Crystal record: CaIr2RhAl4 (R-3m)

The starting structure is a calculated one from the Alexandria database (agm004806069).

We optimised the atoms and lattice with plane-wave r2SCAN in our DFT code, keeping the symmetry. We then ran the hybrid HSE06 (our DFT code) on the result. For comparison we relaxed it with PBEsol (our DFT code) and the machine-learned potential PET-OMat-S.

Computing times, on virtual CPUs of a shared AMD EPYC server
Method | k-points | One run
r2SCAN (our DFT code) | 11×11×11 | 1.8 min on 1 CPU
r2SCAN (VASP) | 11×11×11 | not given
PBEsol (our DFT code) | 11×11×11 | 60 s on 1 CPU
MGGAC (VASP) | 11×11×11 | not given
r2SCAN+SOC (our DFT code) | 11×11×11 | 2 min on 2 CPUs
HSE06 (our DFT code) | 10×10×10 | 37 s on 16 CPUs
PET-OMat-S | n/a | under 1 s on 1 CPU
PBEsol+DMFT (w2dynamics) | 10×10×10 | not given
One run is the wall time to compute the 8-atom cell from scratch, at fixed geometry with those k-points, plus any analysis of its bands, orbitals and charges, which differs between methods. DMFT's k-points and times are for primitive cells, which can have fewer atoms, and one run covers its bands and all the iterations of its loop.

HSE06 tends to make a metal's bands too wide and its moments too large, so a GGA is often nearer to measurement. The density of states is a broadened average over interpolated bands, and can be 20% or more from the value at the Fermi level itself.

Formation energy (eV/atom): r2SCAN gives −0.881, PBEsol gives −0.782, PET-OMat-S gives −0.799
Volume per atom (Å³): r2SCAN gives 16.72, PBEsol gives 16.40, PET-OMat-S gives 17.08
Bulk modulus (GPa): PBEsol gives 100, PET-OMat-S gives 92
Density of states at E_F (states/eV per atom): r2SCAN gives 0.17, HSE06 gives 0.11, PBEsol gives 0.23
Shear modulus (GPa): PBEsol gives 67, PET-OMat-S gives 56
Debye temperature from elasticity (K): PBEsol gives 373, PET-OMat-S gives 345
Highest phonon at Γ (cm⁻¹): PBEsol gives 353, PET-OMat-S gives 341

It has no band gap in r2SCAN. It has none in HSE06 either. Dynamical mean-field theory (PBEsol+DMFT in w2dynamics; U = 4.5 eV and J = 0.67 eV on Rh d) describes the paramagnet at 600 K. Such results depend on U and J. The paramagnet is a Fermi liquid. It has a mass enhancement of 1.0 and no large unscreened d moment.

At 0 K, PBEsol finds no imaginary vibration at the zone centre.

The crystal is trigonal (R-3m). Its primitive cell in extended XYZ format, in Å:
8
Lattice="4.2036 0 0 -2.1018 -3.6404 0 0 2.4269 -8.7416" pbc="T T T"
Al 2.102 -1.213 -5.252
Al 0 0 -3.489
Al 2.102 1.213 -6.802
Al 0 -2.427 -1.939
Ca 0 0 0
Rh 2.102 1.213 -4.371
Ir 2.102 -1.213 -2.562
Ir 0 0 -6.179